Ba5V2SbO10 (Cm)

The starting structure is that of Sr5Ni2BiO10 (I4/mmm), with Ni replaced by V, Bi replaced by Sb, and Sr replaced by Ba.

VASP relaxed the atoms and the lattice in PBE+U, with PBE PAW potentials (O, V_pv, Sb, Ba_sv_GW), a 520 eV cutoff, Gaussian smearing of 0.05 eV, U = 3.25 eV on V d and 4×4×4 k-points along the computed cell's own vectors. r2SCAN was run once at that geometry, with no U, from the same starting spins. The spins are collinear and spin–orbit coupling is left out, so no moment has an orbital part. An atom's moment is the part within a sphere round it, so the atoms' moments needn't add up to the cell's. In a test, such moments on V to Ni lay typically 0.2 to 0.4 μB from measured ordered moments. In a test, a search of spin orders like the one below ended with antiparallel spins for three in four known antiferromagnets, and with parallel ones for seven in eight ferromagnets.

Computing times, on virtual CPUs of a shared Intel Xeon server
Method | k-points | Work | Runs | Total CPU time
PBE+U (VASP) | 4×4×4 | 1 cell of 18 atoms, relaxed | 29 | 19 h
r2SCAN (VASP) | 4×4×4 | 1 cell of 18 atoms, fixed geometry | 1 | 96 min
A total includes any relaxation, mostly from another method's geometry, and further runs for band edges, spin states, other properties or references, whose cells and meshes can differ.

The PBE+U formation energy is against the pure elements, each relaxed by the same method but with no U on V. It includes the fitted corrections of Wang et al. (2021) that the Materials Project uses: −0.687 eV for each O and −1.700 eV for each V. In a test on known compounds, such values lay typically 0.05 eV per atom from measured enthalpies, and over 0.18 in one case of ten. It doesn't show whether the crystal is stable against other compounds.

The crystal is monoclinic (Cm). Its 18-atom cell in POSCAR format:
Ba5V2SbO10
1.0
0.0426 -5.6638 -0.0076
-5.6638 0.0426 -0.0076
2.8402 -2.8661 -9.5282
O V Sb Ba
10 2 1 5
Direct
0.5247 0.0269 0.5042
0.9895 0.4911 0.5037
0.5122 0.5048 0.5009
0.006 0.011 0.5009
0.8716 0.1454 0.2759
0.1454 0.8684 0.725
0.3661 0.6561 0.2921
0.622 0.3942 0.7743
0.8805 0.5032 0.9993
0.506 0.8777 0.9993
0.2591 0.7567 0.4997
0.7696 0.2461 0.4786
0.5354 0.5182 0.9849
0.0063 0.9957 0.9914
0.3616 0.1503 0.2928
0.8595 0.6523 0.2928
0.6568 0.853 0.7002
0.1548 0.3549 0.7002

Spin moments in μB, in the same order of atoms:
PBE+U: −0.04 −0.04 0.00 0.00 0.01 −0.01 0.00 0.00 0.00 0.00 1.82 1.05 0.00 0.00 0.00 0.00 0.00 0.00
r2SCAN: −0.04 −0.04 0.00 0.00 0.02 −0.01 0.00 0.00 0.00 0.00 1.69 1.12 0.00 0.00 0.00 0.00 0.00 0.00

Property | Method and value
Net spin moment of the 18-atom cell | PBE+U gives 3.00 μB, r2SCAN gives 3.00 μB
Formation energy | PBE+U gives −2.813 eV/atom
Volume | PBE+U gives 16.98 Å³ per atom

In PBE+U the state given has parallel spins, and a gap at the computed k-points. Its spins started with sizes of 3 μB on V. The crystal was first relaxed from a start with parallel spins, and one other pattern of signs was then tried at that geometry. The first state was taken further. The other had antiparallel spins that cancel, and lay 179 meV per atom of V above it. An order that wasn't tried may lie lower. While the symmetry was kept, the lowest of these states had partly filled d levels and no gap. So it was relaxed again with no symmetry, which lets the d orbitals fill otherwise. That lowered it by 134 meV per atom, and gave the structure and values here. The orders weren't compared again. Any distortions of under 0.02 Å were then averaged out. The crystal started in the space group I4/mmm and ended in Cm. That change may belong to this one state at 0 K, and need not be seen in a sample.